Relaxed structures: Ti2CrRh

One point defect at a time was put into Ti2CrRh: Ti-on-Cr antisite; Ti-on-Rh antisite. The perfect cell has 32 atoms. Its lattice was held, and the atoms relaxed.

A neutral Ti-on-Cr antisite in Ti2CrRh (P4/mmm), 32-atom cell, relaxed in r2SCAN:
{"group": "I4/mmm", "cell": {"a": 8.554, "c": 12.335}, "sites": [["Cr", "2b", 0, 0, 0.5], ["Cr", "4c", 0, 0.5, 0], ["Cr", "8h", 0.2447, 0.2447, 0], ["Rh", "4d", 0, 0.5, 0.25], ["Rh", "4e", 0, 0, 0.2491], ["Rh", "8f", 0.25, 0.25, 0.25], ["Ti", "2a", 0, 0, 0], ["Ti", "16n", 0, 0.2482, 0.382], ["Ti", "16n", 0, 0.2576, 0.122]]}

A neutral Ti-on-Cr antisite in Ti2CrRh (P4/mmm), 32-atom cell, relaxed in PBEsol:
{"group": "I4/mmm", "cell": {"a": 8.496, "c": 12.236}, "sites": [["Cr", "2b", 0, 0, 0.5], ["Cr", "4c", 0, 0.5, 0], ["Cr", "8h", 0.246, 0.246, 0], ["Rh", "4d", 0, 0.5, 0.25], ["Rh", "4e", 0, 0, 0.2494], ["Rh", "8f", 0.25, 0.25, 0.25], ["Ti", "2a", 0, 0, 0], ["Ti", "16n", 0, 0.2483, 0.3818], ["Ti", "16n", 0, 0.2567, 0.1219]]}

A neutral Ti-on-Rh antisite in Ti2CrRh (P4/mmm), 32-atom cell, relaxed in r2SCAN (doubtful: the result may have an error that comes from the set-up or the analysis):
{"group": "I4/mmm", "cell": {"a": 8.554, "c": 12.335}, "sites": [["Cr", "4d", 0, 0.5, 0.25], ["Cr", "4e", 0, 0, 0.2426], ["Cr", "8f", 0.25, 0.25, 0.25], ["Rh", "2b", 0, 0, 0.5], ["Rh", "4c", 0, 0.5, 0], ["Rh", "8h", 0.2483, 0.2483, 0], ["Ti", "2a", 0, 0, 0], ["Ti", "16n", 0, 0.2484, 0.3695], ["Ti", "16n", 0, 0.2553, 0.1329]]}

A neutral Ti-on-Rh antisite in Ti2CrRh (P4/mmm), 32-atom cell, relaxed in PBEsol (doubtful: the result may have an error that comes from the set-up or the analysis):
{"group": "I4/mmm", "cell": {"a": 8.496, "c": 12.236}, "sites": [["Cr", "4d", 0, 0.5, 0.25], ["Cr", "4e", 0, 0, 0.2435], ["Cr", "8f", 0.25, 0.25, 0.25], ["Rh", "2b", 0, 0, 0.5], ["Rh", "4c", 0, 0.5, 0], ["Rh", "8h", 0.249, 0.249, 0], ["Ti", "2a", 0, 0, 0], ["Ti", "16n", 0, 0.2483, 0.3695], ["Ti", "16n", 0, 0.2547, 0.1324]]}
